Relaxed structures: BaMnSb2

Biaxial strain was applied to BaMnSb2 in the (001) plane. Positive strain is tensile. The atoms and the rest of the lattice relaxed, so that the only stress is the imposed one.

BaMnSb2 (I4/mmm), spin-polarized, not the ground state, unstable to distortion according to a learned potential, relaxed in PBE (Quantum ESPRESSO):
{"group": "I4/mmm", "cell": {"a": 4.484, "c": 24.618}, "sites": [["Ba", "4e", 0, 0, 0.1142], ["Mn", "4d", 0, 0.5, 0.25], ["Sb", "4c", 0, 0.5, 0], ["Sb", "4e", 0, 0, 0.315]]}

BaMnSb2 (I4/mmm), -2.4% biaxial strain in the (001) plane, spin-polarized, not the ground state, relaxed in PBE (Quantum ESPRESSO):
{"group": "I4/mmm", "cell": {"a": 4.375, "c": 25.202}, "sites": [["Ba", "4e", 0, 0, 0.113], ["Mn", "4d", 0, 0.5, 0.25], ["Sb", "4c", 0, 0.5, 0], ["Sb", "4e", 0, 0, 0.3153]]}

BaMnSb2 (I4/mmm), -1.2% biaxial strain in the (001) plane, spin-polarized, not the ground state, relaxed in PBE (Quantum ESPRESSO):
{"group": "I4/mmm", "cell": {"a": 4.429, "c": 24.94}, "sites": [["Ba", "4e", 0, 0, 0.1135], ["Mn", "4d", 0, 0.5, 0.25], ["Sb", "4c", 0, 0.5, 0], ["Sb", "4e", 0, 0, 0.3152]]}

BaMnSb2 (I4/mmm), +1.2% biaxial strain in the (001) plane, spin-polarized, not the ground state, relaxed in PBE (Quantum ESPRESSO) (doubtful):
{"group": "I4/mmm", "cell": {"a": 4.537, "c": 24.234}, "sites": [["Ba", "4e", 0, 0, 0.115], ["Mn", "4d", 0, 0.5, 0.25], ["Sb", "4c", 0, 0.5, 0], ["Sb", "4e", 0, 0, 0.3142]]}

BaMnSb2 (I4/mmm), +2.4% biaxial strain in the (001) plane, spin-polarized, not the ground state, relaxed in PBE (Quantum ESPRESSO):
{"group": "I4/mmm", "cell": {"a": 4.59, "c": 23.764}, "sites": [["Ba", "4e", 0, 0, 0.1165], ["Mn", "4d", 0, 0.5, 0.25], ["Sb", "4c", 0, 0.5, 0], ["Sb", "4e", 0, 0, 0.3129]]}

BaMnSb2 (I4/mmm), +2.4% biaxial strain in the (001) plane, other dimensions held, spin-polarized, not the ground state, relaxed in PBE (Quantum ESPRESSO) (doubtful):
{"group": "I4/mmm", "cell": {"a": 4.59, "c": 24.638}, "sites": [["Ba", "4e", 0, 0, 0.1144], ["Mn", "4d", 0, 0.5, 0.25], ["Sb", "4c", 0, 0.5, 0], ["Sb", "4e", 0, 0, 0.314]]}
